Orthorhombic Ni6Co3Cu2Al from first principles

This crystal was modelled from Ni6Cu5Al (Immm) by replacing 60% of the Cu by Co in an ordered pattern.

The geometry is from PBEsol (VASP, 500 eV cutoff) under symmetry constraints. Single-point runs followed with OFR2 (VASP) and r2SCAN (VASP). Values from the machine-learned potential MACE-MPA-0 follow a separate relaxation.

Computing times, on virtual CPUs of a shared Intel Xeon server
Method | k-points | One run
PBEsol (VASP) | 9×9×9 | 3.2 min on 16 CPUs
OFR2 (VASP) | 9×9×9 | 5.9 min on 16 CPUs
r2SCAN (VASP) | 9×9×9 | 63 min on 16 CPUs
MACE-MPA-0 | n/a | under 1 s on 1 CPU
One run is the wall time to compute the 12-atom cell from scratch, at fixed geometry with those k-points, plus any analysis of its bands, orbitals and charges, which differs between methods.

OFR2 is an orbital-free form of r2SCAN, made for metals, which takes the density's Laplacian in place of the kinetic energy density. The density of states is a broadened average over interpolated bands, and can be 20% or more from the value at the Fermi level itself. The spins were started parallel, and another order may lie lower.

Property | Method and value
Formation energy (eV/atom) | PBEsol gives −0.068, MACE-MPA-0 gives −0.067
Spin moment per atom (μB) | PBEsol gives 0.59, OFR2 gives 0.62, r2SCAN gives 0.67
Volume per atom (Å³) | PBEsol gives 10.70, MACE-MPA-0 gives 11.27
Bulk modulus (GPa) | MACE-MPA-0 gives 182
Density of states within 0.4 eV of E_F (states/eV per atom) | PBEsol gives 1.14, OFR2 gives 1.00, r2SCAN gives 0.81

It has no band gap in PBEsol, and the states at the Fermi level are mainly Co d and Ni d.

At 0 K, MACE-MPA-0 finds no imaginary vibration in a supercell of 24 atoms. Its PBEsol energy of mixing from Ni6Cu5Al and Ni6Co5Al in the Immm structure is +40 meV/atom.

data_Ni6Co3Cu2Al
_symmetry_space_group_name_H-M 'Immm'
_symmetry_Int_Tables_number 71
_cell_length_a 3.51
_cell_length_b 6.964
_cell_length_c 10.51
_cell_angle_alpha 90
_cell_angle_beta 90
_cell_angle_gamma 90
loop_
_atom_site_label
_atom_site_fract_x
_atom_site_fract_y
_atom_site_fract_z
Al1 0 0 0.5
Ni1 0 0.2494 0
Ni2 0 0.2502 0.3329
Co1 0.5 0 0
Cu1 0 0 0.1663
Co2 0 0.5 0.1685